Relaxed structures: ZnTe

In ZnTe, every Zn atom was replaced by Mg, Cd or Hg. Each began in the structure of ZnTe, and the atoms and the lattice relaxed within its symmetry.

ZnTe (P63mc), relaxed in r2SCAN (GPAW):
{"group": "P6_3mc", "cell": {"a": 4.301, "c": 14.108}, "sites": [["Te", "2a", 0, 0, 0.3129], ["Te", "2b", "1/3", "2/3", 0.5625], ["Zn", "2a", 0, 0, 0.4996], ["Zn", "2b", "1/3", "2/3", 0.75]]}

ZnTe (P63mc), relaxed in PBE+D3 (CP2K):
{"group": "P6_3mc", "cell": {"a": 4.331, "c": 14.216}, "sites": [["Te", "2a", 0, 0, 0.313], ["Te", "2b", "1/3", "2/3", 0.5627], ["Zn", "2a", 0, 0, 0.4991], ["Zn", "2b", "1/3", "2/3", 0.7502]]}

HgTe (P63mc), relaxed in r2SCAN (GPAW):
{"group": "P6_3mc", "cell": {"a": 4.645, "c": 15.22}, "sites": [["Hg", "2a", 0, 0, 0.4996], ["Hg", "2b", "1/3", "2/3", 0.75], ["Te", "2a", 0, 0, 0.3129], ["Te", "2b", "1/3", "2/3", 0.5625]]}

HgTe (P63mc), relaxed in PBE+D3 (CP2K):
{"group": "P6_3mc", "cell": {"a": 4.653, "c": 15.256}, "sites": [["Hg", "2a", 0, 0, 0.4996], ["Hg", "2b", "1/3", "2/3", 0.75], ["Te", "2a", 0, 0, 0.3129], ["Te", "2b", "1/3", "2/3", 0.5626]]}
